Relaxed structures from a DFT study of Sn on Li's site in LiTaO3 (R3c)

They can include metastable forms and reference structures, such as a clean host or a free molecule. Learned potentials proposed many of the starting structures, and made any amorphous part.

A periodic cell (Li15O48SnTa16, charge +3), relaxed in HSE06:
80
Lattice="5.1374 -8.8982 0 -5.1374 -8.8982 0 -5.1374 -2.9661 -9.201" pbc="T T T"
Li -7.645 -16.279 -9.173
Li -2.625 -16.283 -9.175
Li -5.128 -11.931 -9.179
Sn 0.002 -11.864 -9.098
Ta -5.137 -14.83 -8.451
Ta -7.561 -10.319 -8.482
Ta -2.694 -10.288 -8.48
Ta -5.154 -6.089 -8.484
O -4.213 -19.559 -7.613
O -1.501 -11.667 -7.611
O -4.554 -4.362 -7.614
O -4.116 -16.137 -7.51
O -6.78 -15.057 -7.514
O -1.637 -15.051 -7.511
O -4.511 -13.286 -7.518
O -6.693 -11.688 -7.507
O -4.224 -10.573 -7.487
O -7.044 -8.846 -7.489
O -1.937 -8.846 -7.516
O -4.138 -7.27 -7.486
Li -5.124 -17.797 -6.938
Li -7.716 -13.356 -6.944
Li -2.571 -13.339 -6.937
Li -5.135 -8.898 -6.736
Ta -2.582 -16.309 -6.147
Ta -5.133 -11.884 -6.147
Ta 0.001 -11.866 -6.059
Ta -2.555 -7.406 -6.147
O -3.587 -17.635 -5.222
O -3.212 -14.783 -5.195
O -6.132 -13.186 -5.188
O -0.994 -13.195 -5.212
O -3.481 -12.087 -5.22
O -5.749 -10.34 -5.214
O -0.65 -10.334 -5.216
O -3.573 -8.709 -5.21
O -6.079 -7.637 -5.207
O -0.922 -7.618 -5.19
O -3.196 -5.866 -5.225
O -3.486 -3.162 -5.212
Li -5.134 -14.829 -4.631
Li -7.67 -10.353 -4.605
Li -2.607 -10.369 -4.601
Li -5.124 -5.973 -4.602
Ta -2.586 -13.385 -3.885
Ta -5.137 -8.899 -3.867
Ta -0.023 -8.868 -3.886
Ta -2.53 -4.446 -3.884
O -1.634 -18.023 -2.911
O -1.563 -14.642 -2.896
O -4.216 -13.553 -2.903
O 0.94 -13.545 -2.917
O -1.925 -11.832 -2.92
O -4.12 -10.198 -2.907
O 0.989 -10.209 -2.914
O -1.622 -9.117 -2.896
O -4.515 -7.364 -2.912
O 0.647 -7.366 -2.904
O -1.566 -5.771 -2.899
O -1.944 -2.926 -2.902
Li -2.516 -16.326 -2.3
Li -0.001 -11.864 -2.254
Li -5.15 -11.816 -2.303
Li -2.602 -7.451 -2.305
Ta 0.066 -14.75 -1.633
Ta -2.529 -10.478 -1.633
Ta 2.468 -10.37 -1.635
Ta 0.003 -5.936 -1.646
O -0.959 -16.199 -0.642
O -0.615 -13.302 -0.612
O -3.587 -11.68 -0.603
O 1.563 -11.678 -0.607
O -0.939 -10.605 -0.608
O -3.272 -8.86 -0.641
O 1.963 -8.842 -0.609
O -0.99 -7.263 -0.623
O -3.498 -6.164 -0.603
O 1.647 -6.124 -0.619
O -0.651 -4.406 -0.624
O -0.9 -1.633 -0.64

A periodic cell (Li15O48SnTa16, charge +2, net moment 1 μB), relaxed in HSE06:
80
Lattice="5.1374 -8.8982 0 -5.1374 -8.8982 0 -5.1374 -2.9661 -9.201" pbc="T T T"
Li -7.658 -16.283 -9.17
Li -2.614 -16.292 -9.17
Li -5.126 -11.916 -9.174
Ta -7.57 -10.331 -8.474
Ta -2.68 -10.291 -8.474
Ta -5.16 -6.077 -8.476
Ta -5.138 -14.83 -8.441
O -4.193 -19.555 -7.621
O -1.515 -11.651 -7.615
O -4.562 -4.381 -7.622
O -4.122 -16.144 -7.5
O -1.637 -15.06 -7.488
O -6.784 -15.049 -7.504
O -4.502 -13.287 -7.507
O -6.686 -11.682 -7.483
O -4.234 -10.57 -7.48
O -7.033 -8.838 -7.485
O -1.945 -8.842 -7.492
O -4.138 -7.281 -7.479
Li -5.124 -17.814 -6.951
Li -7.727 -13.348 -6.954
Li -2.558 -13.329 -6.953
Li -5.135 -8.899 -6.738
Ta -2.574 -16.315 -6.145
Ta -5.132 -11.873 -6.144
Ta 0.001 -11.867 -6.127
Ta -2.563 -7.413 -6.145
O -0.628 -10.328 -5.254
O -3.572 -17.648 -5.219
O -3.214 -14.787 -5.196
O -6.126 -13.188 -5.188
O -1.008 -13.18 -5.247
O -3.478 -12.066 -5.214
O -5.748 -10.34 -5.185
O -3.573 -8.708 -5.181
O -6.082 -7.639 -5.179
O -0.923 -7.612 -5.191
O -3.214 -5.873 -5.221
O -3.49 -3.183 -5.25
Li -5.133 -14.832 -4.628
Li -7.682 -10.383 -4.607
Li -2.572 -10.364 -4.603
Li -5.144 -5.949 -4.603
Ta -2.585 -13.37 -3.897
Ta -0.01 -8.877 -3.899
Ta -2.545 -4.453 -3.898
Ta -5.138 -8.899 -3.838
O -1.629 -18.021 -2.87
O -1.547 -14.629 -2.932
O -4.209 -13.544 -2.907
O 0.93 -13.526 -2.928
O -1.904 -11.832 -2.931
O -4.125 -10.194 -2.865
O 0.977 -10.225 -2.925
O -1.62 -9.138 -2.936
O -4.516 -7.368 -2.873
O 0.649 -7.374 -2.911
O -1.577 -5.769 -2.904
O -1.963 -2.918 -2.939
Li -2.518 -16.303 -2.281
Li 0.001 -11.864 -2.258
Li -2.582 -7.464 -2.287
Li -0.033 -2.931 -2.287
Ta 0.048 -14.73 -1.62
Ta -2.502 -10.473 -1.621
Ta 2.46 -10.398 -1.622
Ta 0.002 -5.936 -1.637
O -1.069 -16.023 -0.633
O -0.628 -13.269 -0.613
O -3.578 -11.67 -0.595
O 1.538 -11.706 -0.61
O -0.905 -10.608 -0.607
O 1.967 -8.854 -0.602
O -3.064 -8.849 -0.636
O -0.962 -7.245 -0.604
O -3.511 -6.16 -0.596
O 1.619 -6.112 -0.602
O -0.649 -4.434 -0.61
O -0.998 -1.813 -0.63
Sn -5.134 -8.898 -0.063

A periodic cell (Li15O48SnTa16, charge +1), relaxed in HSE06:
80
Lattice="5.1374 -8.8982 0 -5.1374 -8.8982 0 -5.1374 -2.9661 -9.201" pbc="T T T"
Li -7.676 -16.287 -9.157
Li -2.604 -16.296 -9.162
Li -5.132 -11.893 -9.158
Ta -7.598 -10.34 -8.452
Ta -2.664 -10.298 -8.454
Ta -5.167 -6.047 -8.452
Ta -5.143 -14.825 -8.426
O -4.158 -19.525 -7.561
O -1.556 -11.621 -7.561
O -4.568 -4.419 -7.566
O -4.132 -16.146 -7.485
O -1.645 -15.053 -7.462
O -6.793 -15.036 -7.491
O -4.497 -13.284 -7.491
O -6.689 -11.681 -7.457
O -4.251 -10.561 -7.474
O -7.028 -8.823 -7.48
O -1.948 -8.835 -7.467
O -4.141 -7.288 -7.471
Li -5.133 -17.822 -6.916
Li -2.552 -13.32 -6.911
Li -2.606 -4.44 -6.911
Li -5.14 -8.897 -6.767
Ta -0.004 -11.863 -6.172
Ta -2.573 -16.314 -6.141
Ta -5.139 -11.862 -6.138
Ta -2.573 -7.413 -6.139
O -1.031 -13.156 -5.255
O -0.609 -10.314 -5.262
O -3.5 -3.202 -5.256
O -3.56 -17.646 -5.202
O -3.219 -14.781 -5.192
O -6.128 -13.185 -5.183
O -3.486 -12.045 -5.201
O -5.756 -10.335 -5.165
O -3.577 -8.706 -5.161
O -6.085 -7.632 -5.159
O -0.927 -7.603 -5.188
O -3.228 -5.879 -5.207
Li -0.037 -14.813 -4.589
Li -2.54 -10.352 -4.589
Li -0.001 -5.928 -4.585
Li -2.562 -1.514 -4.591
Ta -2.592 -13.349 -3.896
Ta -0.004 -8.877 -3.898
Ta -2.561 -4.455 -3.895
Ta -5.143 -8.894 -3.829
O -1.536 -14.616 -2.962
O -1.628 -9.148 -2.966
O -1.981 -2.903 -2.965
O -4.208 -13.533 -2.903
O 0.92 -13.511 -2.921
O -1.896 -11.825 -2.925
O 0.965 -10.23 -2.918
O 0.645 -7.372 -2.908
O -1.588 -5.762 -2.898
O -1.627 -18.019 -2.841
O -4.131 -10.182 -2.836
O -4.527 -7.367 -2.847
Li -2.524 -16.283 -2.26
Li -2.576 -7.465 -2.266
Li -0.051 -2.938 -2.258
Li -0.004 -11.86 -2.236
Ta 0.018 -14.711 -1.604
Ta -2.483 -10.456 -1.604
Ta 2.451 -10.419 -1.605
Ta -0.004 -5.931 -1.601
O -1.179 -15.879 -0.644
O -0.642 -13.235 -0.608
O 1.511 -11.726 -0.607
O -3.579 -11.642 -0.579
O -0.877 -10.609 -0.603
O 1.974 -8.862 -0.586
O -2.892 -8.825 -0.644
O -0.937 -7.218 -0.565
O -3.538 -6.164 -0.579
O 1.585 -6.091 -0.567
O -0.651 -4.452 -0.583
O -1.076 -1.955 -0.631
Sn -5.139 -8.896 -0.272

A periodic cell (Li15O48SnTa16, charge +3), relaxed in DD-RSH-CAM:
80
Lattice="5.1374 -8.8982 0 -5.1374 -8.8982 0 -5.1374 -2.9661 -9.201" pbc="T T T"
Li -7.641 -16.28 -9.183
Li -2.627 -16.279 -9.185
Li -5.132 -11.935 -9.188
Sn 0.001 -11.863 -9.086
Ta -5.137 -14.83 -8.453
Ta -7.566 -10.32 -8.483
Ta -2.689 -10.292 -8.482
Ta -5.153 -6.085 -8.484
O -4.207 -19.571 -7.614
O -1.493 -11.656 -7.611
O -4.568 -4.361 -7.615
O -4.108 -16.119 -7.508
O -6.768 -15.072 -7.511
O -1.626 -15.066 -7.51
O -4.531 -13.289 -7.515
O -6.685 -11.67 -7.507
O -4.207 -10.59 -7.483
O -7.067 -8.852 -7.485
O -1.956 -8.848 -7.515
O -4.132 -7.247 -7.482
Li -5.127 -17.792 -6.95
Li -7.71 -13.356 -6.956
Li -2.574 -13.344 -6.95
Li -5.135 -8.899 -6.743
Ta -2.582 -16.309 -6.148
Ta -5.132 -11.884 -6.148
Ta 0.001 -11.865 -6.064
Ta -2.555 -7.405 -6.149
O -3.596 -17.615 -5.216
O -3.193 -14.786 -5.19
O -6.139 -13.169 -5.184
O -0.998 -13.178 -5.206
O -3.494 -12.103 -5.213
O -5.733 -10.341 -5.214
O -0.633 -10.338 -5.21
O -3.581 -8.695 -5.209
O -6.088 -7.651 -5.208
O -0.934 -7.633 -5.185
O -3.176 -5.868 -5.219
O -3.498 -3.174 -5.205
Li -5.134 -14.83 -4.648
Li -2.611 -10.371 -4.612
Li -7.669 -10.349 -4.615
Li -5.122 -5.976 -4.613
Ta -2.585 -13.388 -3.884
Ta -5.138 -8.899 -3.872
Ta -0.025 -8.868 -3.884
Ta -2.528 -4.444 -3.883
O -1.624 -18.032 -2.911
O -1.556 -14.63 -2.89
O -4.203 -13.572 -2.899
O 0.952 -13.563 -2.91
O -1.947 -11.833 -2.913
O -4.116 -10.185 -2.908
O 0.999 -10.189 -2.906
O -1.616 -9.129 -2.891
O -4.528 -7.367 -2.913
O 0.624 -7.367 -2.9
O -1.555 -5.75 -2.895
O -1.958 -2.926 -2.896
Li -2.516 -16.327 -2.312
Li -0.001 -11.865 -2.262
Li -5.15 -11.816 -2.315
Li -2.602 -7.451 -2.317
Ta 0.067 -14.756 -1.632
Ta -2.534 -10.476 -1.632
Ta 2.473 -10.366 -1.633
Ta 0.003 -5.936 -1.646
O -0.951 -16.196 -0.633
O -0.596 -13.307 -0.609
O -3.595 -11.668 -0.604
O 1.558 -11.659 -0.604
O -0.952 -10.619 -0.604
O -3.274 -8.867 -0.632
O 1.976 -8.84 -0.61
O -1.002 -7.246 -0.619
O -3.503 -6.176 -0.604
O 1.639 -6.143 -0.615
O -0.631 -4.403 -0.62
O -0.905 -1.628 -0.63

A periodic cell (Li15O48SnTa16, charge +2, net moment 1 μB), relaxed in DD-RSH-CAM:
80
Lattice="5.1374 -8.8982 0 -5.1374 -8.8982 0 -5.1374 -2.9661 -9.201" pbc="T T T"
Li -7.654 -16.285 -9.18
Li -2.615 -16.289 -9.18
Li -5.129 -11.919 -9.183
Ta -7.572 -10.334 -8.476
Ta -2.677 -10.291 -8.476
Ta -5.163 -6.075 -8.478
Ta -5.138 -14.83 -8.442
O -4.187 -19.567 -7.628
O -1.506 -11.639 -7.622
O -4.576 -4.38 -7.63
O -4.113 -16.127 -7.497
O -6.773 -15.064 -7.501
O -1.628 -15.075 -7.486
O -4.521 -13.289 -7.504
O -6.677 -11.666 -7.482
O -4.219 -10.587 -7.476
O -7.056 -8.842 -7.48
O -1.964 -8.843 -7.49
O -4.13 -7.259 -7.475
Li -5.126 -17.81 -6.96
Li -7.723 -13.348 -6.963
Li -2.56 -13.333 -6.962
Li -5.136 -8.899 -6.749
Ta -2.574 -16.314 -6.144
Ta -5.132 -11.875 -6.143
Ta 0.001 -11.868 -6.139
Ta -2.562 -7.413 -6.144
O -3.58 -17.629 -5.214
O -3.195 -14.787 -5.191
O -6.134 -13.171 -5.184
O -1.013 -13.162 -5.244
O -3.489 -12.082 -5.21
O -5.732 -10.341 -5.185
O -0.61 -10.332 -5.25
O -3.581 -8.694 -5.181
O -6.09 -7.653 -5.179
O -0.934 -7.628 -5.187
O -3.195 -5.875 -5.217
O -3.502 -3.196 -5.246
Li -5.134 -14.832 -4.642
Li -7.681 -10.382 -4.616
Li -2.574 -10.364 -4.612
Li -5.144 -5.95 -4.612
Ta -2.585 -13.37 -3.895
Ta -0.01 -8.875 -3.896
Ta -2.543 -4.454 -3.896
Ta -5.138 -8.899 -3.837
O -1.623 -18.034 -2.872
O -1.54 -14.615 -2.927
O -4.199 -13.563 -2.904
O 0.943 -13.543 -2.922
O -1.924 -11.835 -2.925
O -4.116 -10.182 -2.867
O 0.985 -10.207 -2.919
O -1.612 -9.15 -2.931
O -4.531 -7.367 -2.875
O 0.628 -7.373 -2.907
O -1.565 -5.75 -2.9
O -1.979 -2.92 -2.935
Li -2.515 -16.305 -2.289
Li 0.001 -11.865 -2.265
Li -2.585 -7.466 -2.295
Li -0.033 -2.928 -2.295
Ta 0.049 -14.735 -1.619
Ta -2.505 -10.473 -1.621
Ta 2.464 -10.395 -1.62
Ta 0.002 -5.936 -1.635
O -1.067 -16.015 -0.625
O -0.609 -13.273 -0.609
O -3.586 -11.658 -0.595
O 1.532 -11.687 -0.606
O -0.917 -10.623 -0.603
O -3.058 -8.857 -0.628
O 1.981 -8.853 -0.602
O -0.974 -7.229 -0.601
O -3.517 -6.174 -0.596
O 1.611 -6.131 -0.6
O -0.629 -4.432 -0.608
O -1.005 -1.814 -0.622
Sn -5.135 -8.898 -0.041

A periodic cell (Li15O48SnTa16, charge +1), relaxed in DD-RSH-CAM:
80
Lattice="5.1374 -8.8982 0 -5.1374 -8.8982 0 -5.1374 -2.9661 -9.201" pbc="T T T"
Li -7.674 -16.288 -9.168
Li -2.604 -16.294 -9.172
Li -5.134 -11.894 -9.168
Ta -7.598 -10.34 -8.454
Ta -2.665 -10.297 -8.455
Ta -5.167 -6.047 -8.454
Ta -5.143 -14.825 -8.428
O -4.15 -19.542 -7.56
O -1.545 -11.605 -7.56
O -4.587 -4.418 -7.564
O -4.124 -16.129 -7.483
O -6.782 -15.051 -7.488
O -1.633 -15.068 -7.46
O -4.516 -13.287 -7.489
O -6.682 -11.663 -7.456
O -4.24 -10.577 -7.472
O -7.047 -8.826 -7.477
O -1.966 -8.838 -7.464
O -4.134 -7.27 -7.47
Li -5.133 -17.821 -6.925
Li -2.552 -13.32 -6.92
Li -2.605 -4.44 -6.92
Li -5.14 -8.896 -6.779
Ta -0.003 -11.862 -6.165
Ta -2.572 -16.314 -6.14
Ta -5.139 -11.862 -6.138
Ta -2.573 -7.413 -6.139
O -1.039 -13.139 -5.252
O -0.591 -10.315 -5.257
O -3.51 -3.217 -5.252
O -3.568 -17.628 -5.198
O -3.201 -14.783 -5.188
O -6.136 -13.168 -5.179
O -3.498 -12.061 -5.198
O -5.739 -10.336 -5.164
O -3.584 -8.691 -5.161
O -6.095 -7.646 -5.158
O -0.938 -7.618 -5.183
O -3.209 -5.881 -5.204
Li -0.038 -14.813 -4.598
Li -2.54 -10.352 -4.598
Li -0.001 -5.928 -4.595
Li -2.562 -1.514 -4.6
Ta -2.591 -13.347 -3.894
Ta -0.003 -8.878 -3.895
Ta -2.563 -4.456 -3.893
Ta -5.143 -8.894 -3.83
O -1.529 -14.6 -2.96
O -1.618 -9.162 -2.963
O -1.998 -2.906 -2.962
O -4.196 -13.55 -2.899
O 0.932 -13.526 -2.915
O -1.915 -11.827 -2.919
O 0.973 -10.212 -2.912
O 0.626 -7.374 -2.904
O -1.58 -5.745 -2.895
O -1.616 -18.034 -2.84
O -4.124 -10.165 -2.836
O -4.545 -7.369 -2.845
Li -2.522 -16.284 -2.268
Li -2.578 -7.465 -2.275
Li -0.051 -2.936 -2.266
Li -0.003 -11.86 -2.244
Ta 0.016 -14.714 -1.605
Ta -2.484 -10.452 -1.605
Ta 2.456 -10.42 -1.605
Ta -0.004 -5.93 -1.599
O -1.182 -15.873 -0.64
O -0.623 -13.24 -0.605
O 1.505 -11.707 -0.605
O -3.585 -11.624 -0.576
O -0.89 -10.624 -0.6
O 1.992 -8.866 -0.583
O -2.885 -8.827 -0.64
O -0.948 -7.202 -0.564
O -3.55 -6.178 -0.576
O 1.576 -6.108 -0.566
O -0.632 -4.452 -0.581
O -1.08 -1.96 -0.628
Sn -5.139 -8.897 -0.27
